Relaxed structures from a DFT study of Co on Ge's site in GeTe (R3m)

They can include metastable forms and reference structures, such as a clean host or a free molecule. Learned potentials proposed many of the starting structures, and made any amorphous part.

A periodic cell (CoGe24Te25, charge -1, net moment 2 μB), relaxed in r2SCAN+rVV10:
50
Lattice="0 0 -10.8076 10.4285 6.0209 -3.6025 0 -12.0418 -3.6025" pbc="T T T"
Ge 8.336 -4.856 -14.244
Te 0.074 -9.704 -12.912
Te 2.021 -6.1 -12.863
Te 6.219 -6.069 -12.885
Te 8.29 -2.457 -12.875
Te 10.408 1.119 -12.88
Te 8.357 4.641 -12.868
Te 4.103 -2.472 -12.846
Te 6.172 1.155 -12.81
Ge 0.012 -7.38 -11.135
Ge 8.517 0.075 -11.061
Ge 6.425 3.628 -11.056
Ge 2.237 -3.615 -11.01
Ge 4.348 0.009 -11.023
Ge 4.205 -7.312 -10.93
Ge 6.312 -3.681 -10.854
Te 10.419 -1.292 -9.383
Te 2.056 -8.482 -9.294
Te 4.155 -4.881 -9.326
Te 6.2 -1.245 -9.304
Te 8.282 2.343 -9.251
Te 10.355 5.915 -9.283
Te 8.315 -4.892 -9.215
Te 1.99 -1.274 -9.247
Te 4.107 2.331 -9.239
Ge 4.12 -2.27 -7.711
Ge 6.417 -6.01 -7.458
Ge 0.13 -2.422 -7.477
Ge 0.174 -9.633 -7.425
Ge 2.18 1.149 -7.392
Ge 6.329 1.27 -7.442
Ge 2.071 -6.094 -7.257
Ge 8.378 4.731 -7.333
Ge 8.429 -2.63 -7.176
Co 8.148 -4.809 -5.787
Te 4.117 -0.058 -5.661
Te 6.227 3.543 -5.726
Te 10.372 3.528 -5.686
Te 4.144 -7.282 -5.627
Te 2.017 -3.701 -5.612
Te 5.995 -3.56 -5.617
Te 8.248 -0.107 -5.601
Ge 2.239 -8.37 -3.876
Ge 8.541 2.317 -3.937
Ge 0.132 -4.737 -3.795
Ge 2.261 -1.178 -3.797
Ge 6.389 -1.197 -3.778
Ge 4.233 -4.847 -3.737
Ge 4.076 2.309 -3.688
Te 2.023 1.152 -2.145

A periodic cell (CoGe24Te25, charge -2, net moment 1 μB), relaxed in r2SCAN+rVV10:
50
Lattice="0 0 -10.8076 10.4285 6.0209 -3.6025 0 -12.0418 -3.6025" pbc="T T T"
Ge 8.344 -4.868 -14.192
Te 0.038 -9.763 -12.943
Te 1.998 -6.096 -12.851
Te 6.2 -6.08 -12.895
Te 4.083 -2.465 -12.856
Te 8.308 -2.434 -12.861
Te 10.406 1.12 -12.896
Te 6.154 1.174 -12.805
Te 8.389 4.688 -12.817
Ge 0.015 -7.384 -11.162
Ge 8.527 0.05 -11.07
Ge 6.428 3.638 -11.075
Ge 2.262 -3.645 -10.983
Ge 4.346 -0.005 -11.007
Ge 4.167 -7.329 -10.905
Ge 6.302 -3.66 -10.934
Te 8.358 -4.86 -9.402
Te 2.062 -8.472 -9.332
Te 4.176 -4.869 -9.329
Te 1.994 -1.271 -9.253
Te 6.201 -1.266 -9.305
Te 8.286 2.331 -9.275
Te 10.401 5.915 -9.264
Te 4.11 2.332 -9.248
Ge 4.111 -2.283 -7.714
Ge 0.129 -2.402 -7.466
Ge 0.102 -9.674 -7.375
Ge 2.187 1.166 -7.414
Ge 6.328 1.29 -7.421
Ge 8.374 4.71 -7.371
Ge 2.074 -6.095 -7.293
Ge 6.614 -5.866 -7.283
Ge 8.394 -2.819 -7.245
Te 0.012 -7.306 -5.8
Co 8.08 -4.751 -5.657
Te 4.117 -0.056 -5.659
Te 10.355 3.529 -5.688
Te 6.236 3.555 -5.741
Te 4.159 -7.264 -5.638
Te 2.013 -3.711 -5.602
Te 8.251 -0.128 -5.611
Te 5.958 -3.538 -5.515
Ge 8.511 2.284 -3.973
Ge 2.259 -8.358 -3.878
Ge 0.113 -4.738 -3.793
Ge 2.245 -1.178 -3.815
Ge 6.393 -1.191 -3.768
Ge 4.207 -4.849 -3.723
Ge 4.072 2.312 -3.697
Te 2.027 1.16 -2.132

A periodic cell (CoGe49Te50, charge -1, net moment 2 μB), relaxed in r2SCAN+rVV10:
100
Lattice="10.4285 -6.0209 -7.205 0 12.0418 -7.205 10.4285 6.0209 7.205" pbc="T T T"
Co 10.421 6.033 -14.264
Ge 10.429 3.594 -10.88
Ge 8.341 7.131 -10.875
Ge 12.524 7.134 -10.881
Te 10.428 -1.153 -9.38
Te 8.341 2.471 -9.388
Te 12.511 2.474 -9.39
Te 6.251 6.069 -9.376
Te 10.428 6.077 -9.379
Te 14.604 6.07 -9.379
Te 4.165 9.692 -9.373
Te 8.336 9.662 -9.385
Te 12.516 9.661 -9.387
Te 16.689 9.689 -9.372
Ge 10.433 1.142 -7.256
Ge 8.347 4.763 -7.258
Ge 12.52 4.766 -7.257
Ge 2.088 8.438 -7.201
Ge 6.268 8.383 -7.24
Ge 10.434 8.393 -7.234
Ge 14.597 8.382 -7.239
Ge 18.776 8.437 -7.198
Ge 4.148 11.965 -7.222
Ge 8.343 11.985 -7.247
Ge 12.523 11.983 -7.246
Ge 16.709 11.963 -7.218
Te 10.425 -3.633 -5.86
Te 8.348 0.042 -5.783
Te 12.509 0.041 -5.786
Te 6.252 3.662 -5.776
Te 10.429 3.664 -5.786
Te 14.601 3.664 -5.778
Te 4.166 7.291 -5.778
Te 8.344 7.276 -5.767
Te 12.511 7.277 -5.764
Te 16.687 7.287 -5.778
Te 2.003 10.935 -5.828
Te 6.245 10.89 -5.764
Te 10.427 10.895 -5.758
Te 14.604 10.889 -5.763
Te 18.843 10.938 -5.823
Ge 10.432 -1.279 -3.658
Ge 4.171 9.599 -3.667
Ge 16.695 9.599 -3.668
Ge 6.264 -1.269 -3.64
Ge 14.602 -1.272 -3.64
Ge 4.136 2.33 -3.62
Ge 8.332 2.346 -3.64
Ge 12.535 2.346 -3.64
Ge 16.736 2.327 -3.615
Ge 2.087 5.974 -3.645
Ge 6.245 5.976 -3.635
Ge 10.431 5.971 -3.645
Ge 14.619 5.969 -3.634
Ge 18.779 5.974 -3.645
Ge 8.347 9.606 -3.626
Ge 12.517 9.607 -3.624
Ge 6.264 13.201 -3.643
Ge 14.6 13.198 -3.641
Ge 10.43 13.255 -3.596
Te 10.427 1.247 -2.189
Te 6.246 1.254 -2.159
Te 14.61 1.252 -2.159
Te 4.16 4.863 -2.167
Te 8.334 4.866 -2.177
Te 12.517 4.864 -2.176
Te 16.697 4.859 -2.166
Te 6.243 8.487 -2.159
Te 10.425 8.485 -2.164
Te 14.61 8.481 -2.158
Te 8.337 12.113 -2.153
Te 12.512 12.114 -2.152
Te 2.018 1.211 -2.128
Te 18.851 1.203 -2.115
Te 10.427 15.777 -2.12
Ge 10.431 3.545 -0.053
Ge 14.618 3.55 -0.045
Ge 2.067 3.558 -0.032
Ge 6.247 3.551 -0.045
Ge 18.797 3.561 -0.033
Ge 4.178 7.18 -0.047
Ge 8.345 7.172 -0.044
Ge 12.517 7.171 -0.043
Ge 16.688 7.18 -0.048
Ge 6.265 10.775 -0.041
Ge 10.432 10.793 -0.036
Ge 14.601 10.777 -0.044
Te 4.163 2.461 1.432
Te 8.334 2.46 1.419
Te 12.518 2.456 1.419
Te 16.692 2.458 1.433
Te 6.257 6.077 1.435
Te 10.424 6.067 1.426
Te 14.597 6.08 1.435
Te 8.347 9.681 1.44
Te 12.508 9.68 1.44
Te 10.427 13.308 1.449
Ge 10.434 8.349 3.55
Ge 8.361 4.77 3.566
Ge 12.505 4.772 3.565

A periodic cell (CoGe49Te50, charge -3), relaxed in r2SCAN+rVV10:
100
Lattice="10.4285 -6.0209 -7.205 0 12.0418 -7.205 10.4285 6.0209 7.205" pbc="T T T"
Ge 12.525 7.109 -10.867
Ge 10.438 3.586 -10.818
Ge 8.306 7.239 -10.75
Te 10.433 -1.171 -9.355
Te 8.342 2.477 -9.355
Te 6.23 6.069 -9.356
Te 10.439 6.075 -9.356
Te 8.342 9.697 -9.373
Te 12.526 9.658 -9.402
Te 16.715 9.674 -9.386
Te 12.532 2.473 -9.339
Te 14.611 6.068 -9.341
Te 4.131 9.69 -9.315
Ge 8.349 4.755 -7.252
Ge 12.504 4.769 -7.255
Ge 8.357 11.955 -7.253
Ge 10.389 1.095 -7.217
Ge 2.098 8.417 -7.165
Ge 6.263 8.387 -7.219
Ge 10.441 8.393 -7.21
Ge 14.604 8.42 -7.224
Ge 4.131 11.911 -7.168
Ge 12.55 11.964 -7.243
Ge 16.922 12.069 -7.106
Te 6.262 3.673 -5.765
Te 10.419 3.673 -5.769
Te 14.588 3.689 -5.764
Te 4.184 7.275 -5.761
Te 12.521 7.297 -5.759
Te 16.686 7.293 -5.782
Te 10.432 10.876 -5.769
Te 10.472 -3.66 -5.713
Te 8.325 0.006 -5.732
Te 12.496 0.055 -5.745
Te 8.345 7.282 -5.739
Te 18.897 10.827 -5.683
Te 2.065 10.884 -5.7
Te 6.273 10.871 -5.749
Te 14.637 10.93 -5.721
Ge 10.439 -1.39 -3.777
Ge 16.844 9.68 -3.78
Ge 8.341 2.299 -3.657
Ge 16.733 2.321 -3.697
Ge 4.05 9.658 -3.749
Ge 14.615 -1.292 -3.644
Ge 6.231 -1.236 -3.579
Ge 4.137 2.337 -3.634
Ge 12.546 2.319 -3.625
Ge 18.779 5.944 -3.605
Ge 2.049 5.977 -3.619
Ge 6.242 5.99 -3.58
Ge 10.425 5.979 -3.623
Ge 14.641 6.007 -3.609
Ge 8.322 9.575 -3.586
Ge 12.573 9.621 -3.599
Ge 6.258 13.224 -3.611
Ge 10.439 13.227 -3.58
Ge 14.598 13.176 -3.628
Te 18.818 1.192 -2.284
Te 2.062 1.232 -2.155
Te 14.624 1.247 -2.152
Te 10.438 1.26 -2.171
Te 8.341 4.885 -2.152
Te 12.531 4.891 -2.16
Te 10.422 15.694 -2.191
Te 6.24 1.334 -2.114
Te 4.131 4.881 -2.127
Te 16.674 4.87 -2.14
Te 6.23 8.49 -2.132
Te 10.433 8.486 -2.139
Te 14.631 8.499 -2.137
Te 8.331 12.114 -2.134
Te 12.458 12.09 -2.075
Ge 6.258 3.534 -0.051
Ge 10.425 3.525 -0.103
Ge 14.575 3.552 -0.104
Ge 8.34 7.196 -0.057
Ge 12.552 7.206 -0.092
Ge 14.619 10.754 -0.05
Ge 18.769 3.237 0.028
Ge 2.075 3.512 -0.049
Ge 4.169 7.191 -0.041
Ge 16.703 7.152 -0.031
Ge 6.251 10.748 -0.048
Ge 10.464 10.798 -0.042
Ge 8.345 14.407 -0.044
Co 18.467 1.314 1.411
Te 8.338 2.427 1.399
Te 4.158 2.455 1.437
Te 12.506 2.455 1.392
Te 6.248 6.111 1.447
Te 10.444 6.096 1.41
Te 14.592 6.103 1.447
Te 12.524 9.708 1.448
Te 8.339 9.703 1.463
Te 10.404 13.296 1.467
Te 16.431 2.589 1.715
Ge 8.373 4.709 3.48
Ge 10.461 8.314 3.478
Ge 12.506 4.746 3.568

A periodic cell (CoGe49Te50, charge -2, net moment 1 μB), relaxed in r2SCAN+rVV10:
100
Lattice="10.4285 -6.0209 -7.205 0 12.0418 -7.205 10.4285 6.0209 7.205" pbc="T T T"
Co 10.485 6.06 -11.723
Ge 12.532 7.122 -10.966
Ge 10.438 3.545 -10.85
Ge 8.365 7.113 -10.933
Te 10.427 -1.152 -9.372
Te 8.341 2.5 -9.399
Te 12.52 2.501 -9.398
Te 6.246 6.045 -9.353
Te 14.602 6.049 -9.363
Te 4.173 9.69 -9.373
Te 8.358 9.674 -9.383
Te 12.506 9.664 -9.385
Te 16.689 9.691 -9.37
Te 10.414 6.119 -9.174
Ge 10.437 1.144 -7.253
Ge 8.341 4.76 -7.284
Ge 12.535 4.762 -7.279
Ge 8.361 11.969 -7.287
Ge 12.51 11.966 -7.285
Ge 6.278 8.374 -7.244
Ge 10.434 8.436 -7.212
Ge 14.595 8.374 -7.241
Ge 4.156 11.988 -7.226
Ge 16.727 11.984 -7.22
Te 10.432 -3.573 -5.765
Te 8.344 0.057 -5.779
Te 12.52 0.057 -5.777
Te 6.247 3.666 -5.759
Te 10.426 3.67 -5.79
Te 14.616 3.665 -5.764
Te 4.171 7.277 -5.789
Te 8.343 7.292 -5.75
Te 12.514 7.292 -5.751
Te 16.69 7.277 -5.788
Te 2.083 10.876 -5.804
Te 6.267 10.889 -5.777
Te 10.427 10.917 -5.76
Te 14.592 10.889 -5.776
Te 18.786 10.893 -5.776
Ge 4.089 9.668 -3.78
Ge 16.778 9.662 -3.77
Ge 10.444 -1.326 -3.722
Ge 4.144 2.342 -3.669
Ge 16.728 2.343 -3.661
Ge 6.289 -1.265 -3.628
Ge 14.587 -1.268 -3.623
Ge 8.341 2.354 -3.636
Ge 12.53 2.355 -3.634
Ge 2.084 5.958 -3.647
Ge 6.248 5.992 -3.622
Ge 10.43 5.956 -3.642
Ge 14.624 5.99 -3.62
Ge 18.786 5.961 -3.646
Ge 8.336 9.585 -3.616
Ge 12.536 9.585 -3.62
Ge 6.266 13.18 -3.619
Ge 14.613 13.175 -3.618
Ge 10.437 13.267 -3.613
Te 2.082 1.238 -2.163
Te 18.779 1.236 -2.155
Te 6.245 1.273 -2.159
Te 10.428 1.273 -2.168
Te 14.61 1.274 -2.157
Te 4.154 4.876 -2.158
Te 8.33 4.881 -2.156
Te 12.526 4.885 -2.159
Te 16.705 4.879 -2.154
Te 6.237 8.495 -2.176
Te 10.428 8.482 -2.151
Te 14.624 8.495 -2.175
Te 10.433 15.716 -2.187
Te 8.352 12.121 -2.139
Te 12.508 12.118 -2.142
Ge 14.609 3.547 -0.058
Ge 6.268 3.551 -0.059
Ge 10.437 3.557 -0.06
Ge 8.339 7.195 -0.058
Ge 12.529 7.194 -0.053
Ge 6.234 10.761 -0.08
Ge 14.64 10.761 -0.075
Ge 2.103 3.517 -0.034
Ge 18.769 3.513 -0.035
Ge 4.195 7.19 -0.047
Ge 16.688 7.195 -0.047
Ge 10.434 10.764 -0.033
Ge 8.352 14.423 -0.026
Ge 12.521 14.404 -0.035
Te 8.335 2.47 1.421
Te 12.525 2.463 1.42
Te 6.256 6.092 1.439
Te 10.429 6.091 1.427
Te 14.608 6.093 1.437
Te 4.181 2.464 1.454
Te 16.683 2.462 1.455
Te 8.343 9.697 1.45
Te 12.509 9.694 1.455
Te 10.427 13.325 1.459
Ge 8.359 4.754 3.547
Ge 12.521 4.762 3.548
Ge 10.436 8.339 3.556

A periodic cell (CoGe49Te50, net moment 3 μB), relaxed in r2SCAN+rVV10:
100
Lattice="10.4285 -6.0209 -7.205 0 12.0418 -7.205 10.4285 6.0209 7.205" pbc="T T T"
Ge 10.429 3.596 -10.888
Ge 8.341 7.159 -10.885
Ge 12.517 7.161 -10.885
Te 10.427 -1.145 -9.394
Te 8.338 2.476 -9.4
Te 12.512 2.476 -9.402
Te 6.255 6.073 -9.386
Te 10.425 6.086 -9.395
Te 14.598 6.078 -9.388
Te 4.176 9.694 -9.386
Te 8.336 9.675 -9.386
Te 12.519 9.673 -9.386
Te 16.679 9.69 -9.383
Ge 10.436 1.144 -7.274
Ge 8.351 4.764 -7.268
Ge 12.517 4.762 -7.261
Ge 6.262 8.391 -7.259
Ge 14.596 8.383 -7.254
Ge 4.161 11.987 -7.253
Co 10.395 -5.988 -7.185
Ge 10.433 8.387 -7.247
Ge 8.336 11.989 -7.241
Ge 12.521 11.992 -7.242
Ge 16.684 11.983 -7.245
Te 10.422 -3.633 -5.919
Te 1.984 10.94 -5.884
Te 18.836 10.929 -5.861
Te 8.347 0.038 -5.798
Te 12.506 0.031 -5.802
Te 6.253 3.664 -5.79
Te 10.429 3.66 -5.792
Te 14.612 3.658 -5.778
Te 4.159 7.293 -5.792
Te 8.341 7.279 -5.787
Te 12.514 7.275 -5.778
Te 16.69 7.291 -5.792
Te 6.233 10.895 -5.774
Te 10.428 10.899 -5.758
Te 14.605 10.893 -5.77
Ge 6.271 -1.259 -3.651
Ge 14.597 -1.262 -3.652
Ge 2.088 5.978 -3.658
Ge 6.253 5.977 -3.652
Ge 10.428 5.971 -3.659
Ge 18.777 5.979 -3.659
Ge 4.185 9.598 -3.666
Ge 16.675 9.595 -3.664
Ge 6.26 13.2 -3.654
Ge 14.604 13.202 -3.655
Ge 10.434 -1.231 -3.631
Ge 16.698 2.343 -3.623
Ge 4.167 2.35 -3.642
Ge 8.333 2.36 -3.647
Ge 12.526 2.358 -3.648
Ge 14.608 5.975 -3.647
Ge 8.347 9.594 -3.644
Ge 12.513 9.592 -3.641
Ge 10.431 13.223 -3.624
Te 6.254 1.261 -2.167
Te 10.422 1.25 -2.189
Te 14.599 1.259 -2.167
Te 4.166 4.87 -2.184
Te 8.333 4.868 -2.192
Te 12.514 4.865 -2.189
Te 16.69 4.863 -2.183
Te 6.24 8.481 -2.172
Te 10.423 8.481 -2.173
Te 14.605 8.481 -2.17
Te 8.339 12.105 -2.179
Te 12.513 12.101 -2.179
Te 2.036 1.223 -2.148
Te 18.852 1.207 -2.118
Te 10.425 15.779 -2.127
Ge 2.096 3.568 -0.069
Ge 18.762 3.573 -0.064
Ge 16.687 7.184 -0.051
Ge 6.252 3.561 -0.048
Ge 10.429 3.564 -0.043
Ge 14.61 3.559 -0.05
Ge 4.177 7.178 -0.049
Ge 8.346 7.173 -0.043
Ge 12.52 7.177 -0.044
Ge 6.269 10.784 -0.043
Ge 10.431 10.786 -0.048
Ge 14.595 10.785 -0.048
Ge 8.354 14.421 -0.038
Ge 12.503 14.425 -0.042
Te 4.162 2.463 1.424
Te 8.335 2.465 1.422
Te 12.516 2.468 1.421
Te 16.686 2.468 1.424
Te 6.258 6.08 1.43
Te 10.428 6.07 1.427
Te 14.597 6.079 1.431
Te 8.35 9.675 1.433
Te 12.502 9.68 1.43
Te 10.427 13.302 1.431
Ge 8.351 4.769 3.561
Ge 12.515 4.768 3.56
Ge 10.434 8.367 3.551

A periodic cell (CoGe49Te50, charge -1, net moment 2 μB), relaxed in r2SCAN+rVV10:
100
Lattice="10.4285 -6.0209 -7.205 0 12.0418 -7.205 10.4285 6.0209 7.205" pbc="T T T"
Co 10.426 6.004 -14.287
Ge 10.429 3.627 -10.866
Ge 8.363 7.215 -10.871
Ge 12.493 7.21 -10.868
Te 10.429 -1.214 -9.384
Te 8.351 2.413 -9.385
Te 12.51 2.412 -9.386
Te 6.268 6.018 -9.392
Te 10.427 6.017 -9.389
Te 14.591 6.02 -9.39
Te 4.17 9.639 -9.385
Te 8.346 9.629 -9.389
Te 12.515 9.624 -9.388
Te 16.687 9.635 -9.384
Ge 8.381 -2.422 -7.219
Ge 12.481 -2.418 -7.219
Ge 10.429 1.195 -7.244
Ge 8.335 4.817 -7.237
Ge 12.527 4.815 -7.237
Ge 6.25 8.433 -7.244
Ge 10.428 8.441 -7.242
Ge 14.607 8.43 -7.24
Ge 2.095 8.476 -7.21
Ge 18.764 8.473 -7.212
Ge 4.144 12.019 -7.211
Ge 16.715 12.021 -7.214
Te 10.434 -3.707 -5.85
Te 8.344 -0.013 -5.776
Te 12.515 -0.012 -5.777
Te 6.253 3.612 -5.769
Te 10.431 3.605 -5.78
Te 14.61 3.608 -5.766
Te 4.167 7.23 -5.773
Te 8.337 7.226 -5.777
Te 12.521 7.226 -5.778
Te 16.694 7.234 -5.772
Te 6.25 10.836 -5.78
Te 10.43 10.848 -5.773
Te 14.612 10.836 -5.781
Te 2.01 10.887 -5.842
Te 18.845 10.883 -5.839
Ge 10.43 -1.228 -3.665
Ge 4.154 9.646 -3.669
Ge 16.702 9.643 -3.666
Ge 6.259 -1.21 -3.632
Ge 14.598 -1.207 -3.633
Ge 4.122 2.383 -3.609
Ge 8.328 2.406 -3.629
Ge 12.527 2.403 -3.63
Ge 16.741 2.381 -3.605
Ge 2.079 6.026 -3.629
Ge 6.243 6.023 -3.63
Ge 10.429 6.027 -3.631
Ge 14.615 6.023 -3.63
Ge 18.778 6.025 -3.63
Ge 8.336 9.661 -3.628
Ge 12.52 9.656 -3.628
Ge 6.249 13.248 -3.632
Ge 10.431 13.326 -3.595
Ge 14.609 13.252 -3.632
Te 6.246 1.196 -2.172
Te 10.427 1.187 -2.18
Te 14.615 1.202 -2.173
Te 4.164 4.809 -2.171
Te 8.338 4.814 -2.174
Te 12.523 4.811 -2.175
Te 16.695 4.805 -2.169
Te 6.243 8.435 -2.179
Te 10.428 8.444 -2.176
Te 14.614 8.436 -2.181
Te 8.35 12.06 -2.171
Te 12.513 12.057 -2.168
Te 2.02 1.158 -2.125
Te 18.844 1.158 -2.126
Te 10.43 15.758 -2.108
Ge 8.343 0.006 -0.042
Ge 12.516 0.006 -0.045
Ge 6.248 3.603 -0.033
Ge 10.429 3.601 -0.049
Ge 14.609 3.602 -0.033
Ge 4.178 7.222 -0.037
Ge 8.342 7.231 -0.046
Ge 12.522 7.233 -0.049
Ge 16.678 7.225 -0.036
Ge 6.264 10.838 -0.039
Ge 14.595 10.834 -0.039
Ge 10.428 10.859 -0.032
Te 4.164 2.402 1.436
Te 8.347 2.406 1.427
Te 12.511 2.408 1.425
Te 16.694 2.406 1.432
Te 6.263 6.019 1.425
Te 10.434 6.018 1.414
Te 14.596 6.012 1.427
Te 8.345 9.634 1.427
Te 12.512 9.635 1.427
Te 10.431 13.255 1.433
Ge 8.355 4.827 3.567
Ge 12.502 4.826 3.568
Ge 10.43 8.411 3.568

A periodic cell (CoGe49Te50, charge -3), relaxed in r2SCAN+rVV10:
100
Lattice="10.4285 -6.0209 -7.205 0 12.0418 -7.205 10.4285 6.0209 7.205" pbc="T T T"
Ge 10.444 3.621 -10.828
Ge 8.309 7.235 -10.759
Ge 12.513 7.198 -10.831
Te 10.431 -1.234 -9.374
Te 8.352 2.407 -9.375
Te 12.522 2.403 -9.357
Te 6.235 6.005 -9.376
Te 14.611 6.01 -9.357
Te 8.343 9.649 -9.38
Te 12.514 9.622 -9.378
Te 16.707 9.637 -9.375
Te 10.442 6.007 -9.35
Te 4.142 9.647 -9.333
Ge 10.386 1.161 -7.208
Ge 8.345 4.802 -7.214
Ge 12.502 4.83 -7.241
Ge 6.255 8.428 -7.221
Ge 10.44 8.431 -7.221
Ge 2.113 8.489 -7.17
Ge 14.614 8.481 -7.206
Ge 4.137 11.987 -7.178
Te 12.504 -0.007 -5.768
Te 6.262 3.607 -5.757
Te 10.419 3.603 -5.764
Te 14.58 3.62 -5.765
Te 4.191 7.219 -5.758
Te 12.514 7.237 -5.76
Te 16.681 7.235 -5.766
Te 6.27 10.82 -5.765
Te 10.436 10.828 -5.771
Te 10.506 -3.701 -5.681
Te 8.323 -0.058 -5.731
Te 8.343 7.222 -5.743
Te 2.077 10.844 -5.714
Te 18.889 10.807 -5.694
Te 14.642 10.879 -5.732
Ge 10.425 -1.369 -3.79
Ge 16.813 9.703 -3.777
Ge 16.719 2.39 -3.692
Ge 4.059 9.699 -3.748
Ge 6.255 -1.198 -3.615
Ge 14.609 -1.213 -3.623
Ge 8.345 2.34 -3.624
Ge 4.136 2.391 -3.597
Ge 12.531 2.375 -3.602
Ge 2.047 6.019 -3.617
Ge 6.243 6.035 -3.591
Ge 10.421 6.027 -3.614
Ge 14.647 6.034 -3.608
Ge 18.783 6.011 -3.615
Ge 8.328 9.636 -3.591
Ge 12.571 9.668 -3.617
Ge 14.592 13.238 -3.613
Ge 6.242 13.273 -3.619
Ge 10.432 13.281 -3.603
Te 18.803 1.184 -2.278
Te 2.062 1.193 -2.157
Te 14.622 1.206 -2.156
Te 8.336 4.813 -2.157
Te 12.523 4.817 -2.156
Te 16.692 4.798 -2.153
Te 10.43 8.434 -2.155
Te 14.622 8.43 -2.155
Te 10.422 15.671 -2.156
Te 10.439 1.189 -2.149
Te 6.238 1.262 -2.101
Te 4.136 4.818 -2.137
Te 6.241 8.438 -2.144
Te 12.454 12.027 -2.099
Te 8.325 12.064 -2.137
Ge 8.364 -0.016 -0.054
Ge 6.254 3.577 -0.06
Ge 10.416 3.565 -0.107
Ge 14.551 3.632 -0.086
Ge 8.329 7.233 -0.069
Ge 12.536 7.255 -0.087
Ge 12.54 -0.007 -0.032
Ge 2.069 3.599 -0.029
Ge 4.183 7.241 -0.034
Ge 16.702 7.202 -0.019
Ge 6.25 10.82 -0.035
Ge 14.624 10.829 -0.038
Ge 10.455 10.861 -0.049
Ge 8.35 14.471 -0.033
Ge 16.945 0.102 0.071
Ge 18.793 3.313 0.067
Co 18.519 1.342 1.394
Te 4.165 2.404 1.448
Te 8.339 2.387 1.411
Te 12.489 2.403 1.42
Te 6.254 6.025 1.434
Te 10.432 6.017 1.396
Te 14.586 6.034 1.425
Te 8.336 9.636 1.435
Te 12.529 9.644 1.421
Te 10.427 13.253 1.451
Te 16.436 2.553 1.703
Ge 8.375 4.795 3.501
Ge 10.459 8.398 3.495
Ge 12.5 4.826 3.573

A periodic cell (CoGe49Te50, charge -2, net moment 1 μB), relaxed in r2SCAN+rVV10:
100
Lattice="10.4285 -6.0209 -7.205 0 12.0418 -7.205 10.4285 6.0209 7.205" pbc="T T T"
Co 10.482 6.008 -11.769
Ge 8.422 7.173 -10.913
Ge 12.477 7.187 -10.937
Ge 10.433 3.561 -10.821
Te 10.432 -1.203 -9.385
Te 8.344 2.426 -9.395
Te 12.525 2.426 -9.398
Te 6.263 5.994 -9.376
Te 14.593 5.995 -9.39
Te 4.177 9.64 -9.381
Te 16.69 9.635 -9.38
Te 8.369 9.655 -9.36
Te 12.495 9.651 -9.359
Te 10.426 6.024 -9.203
Ge 10.431 1.207 -7.236
Ge 8.319 4.803 -7.243
Ge 12.55 4.802 -7.242
Ge 6.271 8.432 -7.249
Ge 14.602 8.434 -7.246
Ge 10.434 8.457 -7.241
Te 10.431 -3.6 -5.758
Te 8.343 0.002 -5.782
Te 12.52 0.006 -5.781
Te 6.25 3.618 -5.763
Te 10.435 3.607 -5.772
Te 14.614 3.616 -5.76
Te 4.184 7.219 -5.79
Te 8.339 7.225 -5.771
Te 12.53 7.225 -5.774
Te 16.688 7.224 -5.787
Te 2.092 10.843 -5.807
Te 6.271 10.846 -5.791
Te 10.435 10.849 -5.779
Te 14.599 10.844 -5.788
Te 18.795 10.862 -5.791
Ge 4.095 9.692 -3.772
Ge 16.777 9.698 -3.766
Ge 10.432 -1.295 -3.727
Ge 6.284 -1.206 -3.611
Ge 14.584 -1.206 -3.609
Ge 4.122 2.384 -3.631
Ge 8.353 2.416 -3.625
Ge 12.514 2.415 -3.62
Ge 16.746 2.38 -3.626
Ge 2.094 6.009 -3.639
Ge 6.252 6.047 -3.625
Ge 10.434 6.033 -3.625
Ge 14.614 6.048 -3.625
Ge 18.772 6.01 -3.638
Ge 12.535 9.644 -3.625
Ge 8.327 9.651 -3.626
Ge 6.248 13.239 -3.622
Ge 14.614 13.241 -3.617
Ge 10.43 13.308 -3.646
Te 2.07 1.191 -2.16
Te 6.254 1.218 -2.161
Te 10.434 1.217 -2.165
Te 14.614 1.219 -2.155
Te 18.8 1.192 -2.16
Te 4.165 4.819 -2.164
Te 8.345 4.837 -2.161
Te 12.523 4.833 -2.161
Te 16.7 4.818 -2.16
Te 6.253 8.447 -2.178
Te 10.431 8.449 -2.159
Te 14.619 8.449 -2.183
Te 8.352 12.062 -2.162
Te 12.509 12.054 -2.167
Te 10.431 15.676 -2.161
Ge 8.373 -0.028 -0.09
Ge 12.494 -0.029 -0.091
Ge 10.432 3.59 -0.059
Ge 8.334 7.246 -0.052
Ge 12.529 7.244 -0.053
Ge 6.234 10.84 -0.072
Ge 14.634 10.839 -0.08
Ge 4.154 0.009 -0.028
Ge 16.719 0.011 -0.022
Ge 2.092 3.583 -0.026
Ge 6.263 3.607 -0.032
Ge 14.598 3.604 -0.029
Ge 18.766 3.579 -0.031
Ge 4.192 7.23 -0.032
Ge 16.669 7.233 -0.029
Ge 10.431 10.839 -0.013
Ge 8.359 14.483 -0.019
Ge 12.513 14.469 -0.036
Te 4.176 2.41 1.445
Te 8.347 2.419 1.425
Te 12.516 2.416 1.423
Te 16.685 2.415 1.445
Te 6.264 6.03 1.428
Te 10.433 6.03 1.412
Te 14.6 6.027 1.43
Te 8.342 9.65 1.431
Te 12.516 9.65 1.43
Te 10.437 13.284 1.46
Ge 10.435 8.414 3.542
Ge 8.359 4.808 3.552
Ge 12.505 4.807 3.551
